Computed properties of La3O8 (P-62m)

This crystal was modelled from U3O8 (P-62m) by replacing U by La.

The geometry is from PBEsol (our DFT code, 420 eV cutoff) under symmetry constraints. Single-point runs followed with TASK (VASP). Values from the hybrid HSE06 (our DFT code) follow a separate relaxation.

Computing times, on virtual CPUs of a shared AMD EPYC server
Method | k-points | One run
PBEsol (our DFT code) | 5×5×7 | 30 s on 1 CPU
TASK (VASP) | 5×5×7 | not given
r2SCAN (our DFT code) | 5×5×7 | 25 s on 1 CPU
HSE06 (our DFT code) | 5×5×7 | 4.1 min on 4 CPUs
One run is the wall time to compute the 11-atom cell from scratch, at fixed geometry with those k-points, plus any analysis of its bands, orbitals and charges, which differs between methods.

A machine-learned potential finds that this structure, once disturbed, distorts and gains at least 548 meV per atom. PBEsol: This metal's phonons change too much with the k-mesh or smearing to give. HSE06 tends to make a metal's bands too wide and its moments too large, so a GGA is often nearer to measurement. TASK is a meta-GGA for band gaps, whose exchange depends strongly on the kinetic energy density, with LDA correlation. The density of states is a broadened average over interpolated bands, and can be 20% or more from the value at the Fermi level itself. A review of the runs doubts the density of states from HSE06 (our DFT code), as this method may have relaxed the cell to another structure than the given one.

The crystal is hexagonal (P-62m). Its primitive cell in JSON:
{"lattice_angstrom": [[7.2078, 0.0, 0.0], [-3.6039, 6.2421, 0.0], [0.0, 0.0, 4.3053]], "species": ["O", "O", "O", "O", "O", "O", "O", "O", "La", "La", "La"], "fractional": [[0.0, 0.3392, 0.5], [0.6608, 0.6608, 0.5], [0.3392, 0.0, 0.5], [0.3333, 0.6667, 0.0], [0.6667, 0.3333, 0.0], [0.6949, 0.0, 0.0], [0.3051, 0.3051, 0.0], [0.0, 0.6949, 0.0], [0.0, 0.3613, 0.0], [0.6387, 0.6387, 0.0], [0.3613, 0.0, 0.0]]}

At 0 K, PBEsol finds almost no stiffness against one strain.

Method | Formation energy (eV/atom) | Volume per atom (Å³) | Density of states within 0.4 eV of E_F (states/eV per atom)
PBEsol | −1.482 | 17.61 | 1.40
HSE06 | −1.107 | 18.15 | 0.39
TASK | n/a | n/a | 1.28

It has no band gap in PBEsol, and the states at the Fermi level are mainly O p. It has none in HSE06 either. The machine-learned potential SevenNet-0 has no result, as it relaxes the crystal to another structure.